Relaxed structures: TiZr2O6

Hydrostatic pressure was applied to TiZr2O6. The atoms and the lattice relaxed at each pressure.

TiZr2O6 (Immm), at 1.5 GPa, relaxed in PBE:
{"group": "Immm", "cell": {"a": 3.569, "b": 5.018, "c": 10.578}, "sites": [["O", "4h", 0, 0.261, 0.5], ["O", "8l", 0, 0.2455, 0.1617], ["Ti", "2a", 0, 0, 0], ["Zr", "4i", 0, 0, 0.3356]]}

TiZr2O6 (Immm), at 3 GPa, relaxed in PBE:
{"group": "Immm", "cell": {"a": 3.562, "b": 5.008, "c": 10.556}, "sites": [["O", "4h", 0, 0.2611, 0.5], ["O", "8l", 0, 0.2455, 0.1617], ["Ti", "2a", 0, 0, 0], ["Zr", "4i", 0, 0, 0.3356]]}

TiZr2O6 (Immm), at 6 GPa, relaxed in PBE:
{"group": "Immm", "cell": {"a": 3.548, "b": 4.988, "c": 10.515}, "sites": [["O", "4h", 0, 0.2614, 0.5], ["O", "8l", 0, 0.2454, 0.1616], ["Ti", "2a", 0, 0, 0], ["Zr", "4i", 0, 0, 0.3356]]}
